Relaxed structures: TiSiO4

Biaxial strain was applied to TiSiO4 in the (001) plane. Positive strain is tensile. The atoms and the rest of the lattice relaxed, so that the only stress is the imposed one.

TiSiO4 (I-4), relaxed in PBEsol (VASP):
{"group": "I-4", "cell": {"a": 5.591, "c": 7.908}, "sites": [["O", "8g", 0.0031, 0.7625, 0.1188], ["Si", "2a", 0, 0, 0], ["Ti", "2c", 0, 0.5, 0.25]]}

TiSiO4 (I-4), -1% biaxial strain in the (001) plane, relaxed in PBEsol (VASP):
{"group": "I-4", "cell": {"a": 5.535, "c": 8.026}, "sites": [["O", "8g", 0.0051, 0.762, 0.1183], ["Si", "2a", 0, 0, 0], ["Ti", "2c", 0, 0.5, 0.25]]}

TiSiO4 (I-4), +1% biaxial strain in the (001) plane, relaxed in PBEsol (VASP):
{"group": "I-4", "cell": {"a": 5.647, "c": 7.789}, "sites": [["O", "8g", 0.0002, 0.7629, 0.1192], ["Si", "2a", 0, 0, 0], ["Ti", "2c", 0, 0.5, 0.25]]}

TiSiO4 (I-4), +2% biaxial strain in the (001) plane, relaxed in PBEsol (VASP):
{"group": "I-4", "cell": {"a": 5.703, "c": 7.668}, "sites": [["O", "8g", 0.0002, 0.7634, 0.1197], ["Si", "2a", 0, 0, 0], ["Ti", "2c", 0, 0.5, 0.25]]}

TiSiO4 (I-4), +2% biaxial strain in the (001) plane, other dimensions held, relaxed in PBEsol (VASP):
{"group": "I-4m2", "cell": {"a": 5.703, "c": 7.908}, "sites": [["O", "8i", 0, 0.237, 0.119], ["Si", "2a", 0, 0, 0], ["Ti", "2c", 0, 0.5, 0.25]]}
